Relaxed structures: CsPbBr3

A uniaxial stress strained CsPbBr3 along [010]. Positive strain is tensile. The atoms and the rest of the lattice relaxed, so that the only stress is the imposed one.

CsPbBr3 (Pnma), +0.8% uniaxial strain along [010], relaxed in r2SCAN:
{"group": "Pnma", "cell": {"a": 9.809, "b": 4.648, "c": 16.916}, "sites": [["Br", "4c", 0.0269, 0.75, 0.3876], ["Br", "4c", 0.1648, 0.75, 0.9991], ["Br", "4c", 0.1981, 0.25, 0.211], ["Cs", "4c", 0.0882, 0.25, 0.8284], ["Pb", "4c", 0.1639, 0.75, 0.5619]]}

CsPbBr3 (Pnma), +0.8% uniaxial strain along [010], relaxed in PBEsol:
{"group": "Pnma", "cell": {"a": 9.644, "b": 4.584, "c": 16.638}, "sites": [["Br", "4c", 0.0284, 0.75, 0.3878], ["Br", "4c", 0.1618, 0.75, 0.9988], ["Br", "4c", 0.1974, 0.25, 0.2134], ["Cs", "4c", 0.0864, 0.25, 0.8277], ["Pb", "4c", 0.1645, 0.75, 0.5615]]}

CsPbBr3 (Pnma), +1.6% uniaxial strain along [010], relaxed in r2SCAN:
{"group": "Pnma", "cell": {"a": 9.767, "b": 4.685, "c": 16.89}, "sites": [["Br", "4c", 0.0261, 0.75, 0.3876], ["Br", "4c", 0.1654, 0.75, 0.9991], ["Br", "4c", 0.1974, 0.25, 0.2113], ["Cs", "4c", 0.0887, 0.25, 0.8285], ["Pb", "4c", 0.1641, 0.75, 0.5619]]}

CsPbBr3 (Pnma), +1.6% uniaxial strain along [010], relaxed in PBEsol:
{"group": "Pnma", "cell": {"a": 9.599, "b": 4.621, "c": 16.616}, "sites": [["Br", "4c", 0.0276, 0.75, 0.3879], ["Br", "4c", 0.1624, 0.75, 0.9988], ["Br", "4c", 0.1965, 0.25, 0.2136], ["Cs", "4c", 0.0871, 0.25, 0.8278], ["Pb", "4c", 0.1647, 0.75, 0.5616]]}

CsPbBr3 (Pnma), +1.6% uniaxial strain along [010], other dimensions held, relaxed in r2SCAN:
{"group": "Pnma", "cell": {"a": 9.853, "b": 4.685, "c": 16.94}, "sites": [["Br", "4c", 0.0251, 0.75, 0.3883], ["Br", "4c", 0.1659, 0.75, 0.9992], ["Br", "4c", 0.1986, 0.25, 0.2108], ["Cs", "4c", 0.0877, 0.25, 0.8283], ["Pb", "4c", 0.1642, 0.75, 0.5617]]}

CsPbBr3 (Pnma), +1.6% uniaxial strain along [010], other dimensions held, relaxed in PBEsol:
{"group": "Pnma", "cell": {"a": 9.688, "b": 4.621, "c": 16.66}, "sites": [["Br", "4c", 0.0265, 0.75, 0.3886], ["Br", "4c", 0.1629, 0.75, 0.9989], ["Br", "4c", 0.1979, 0.25, 0.2132], ["Cs", "4c", 0.0859, 0.25, 0.8276], ["Pb", "4c", 0.1649, 0.75, 0.5613]]}
